Crystal record: SrSnSe3 (P63/mmc)

This crystal was modelled from SrTiS3 (P63/mmc) by replacing Ti by Sn, then replacing S by Se.

Method
We optimised the atoms and lattice with plane-wave PBEsol in VASP, keeping the symmetry. We then ran rSCAN (VASP) on the result. For comparison we relaxed it with the machine-learned potential MACE-MPA-0.

Computing times, on virtual CPUs of a shared Intel Xeon (Granite Rapids) server
Method | k-points | One run
PBEsol (VASP) | 6×6×5 | not given
rSCAN (VASP) | 6×6×5 | not given
HSE03 (our DFT code) | 3×3×3 | 1.8 min on 2 CPUs
MACE-MPA-0 | n/a | under 1 s on 1 CPU
One run is the wall time to compute the 10-atom cell from scratch, at fixed geometry with those k-points, plus any analysis of its bands, orbitals and charges, which differs between methods.

A machine-learned potential finds that this structure, once disturbed, distorts and gains at least 126 meV per atom. The density of states is a broadened average over interpolated bands, and can be 20% or more from the value at the Fermi level itself.

Structure
The crystal is hexagonal (P63/mmc). Its primitive cell in POSCAR format:
SrSnSe3
1.0
6.9489 0 0
-3.4745 6.0179 0
0 0 6.5295
Se Sn Sr
6 2 2
Direct
0.821 0.6419 0.75
0.3581 0.179 0.75
0.821 0.179 0.75
0.179 0.3581 0.25
0.6419 0.821 0.25
0.179 0.821 0.25
0 0 0
0 0 0.5
0.6667 0.3333 0.25
0.3333 0.6667 0.75

Stability
At 0 K, PBEsol in our DFT code finds it unstable, with imaginary vibration at the zone centre (down to 78i cm⁻¹).

Properties
Property | Method and value
Formation energy (eV/atom) | PBEsol gives −0.811, MACE-MPA-0 gives −0.850
Volume per atom (Å³) | PBEsol gives 27.31, MACE-MPA-0 gives 29.41
Density of states at E_F (states/eV per atom) | PBEsol gives 0.46, rSCAN gives 0.35
Highest phonon at Γ (cm⁻¹) | MACE-MPA-0 gives 200

It has no band gap in PBEsol, and the states at the Fermi level are mainly Se p.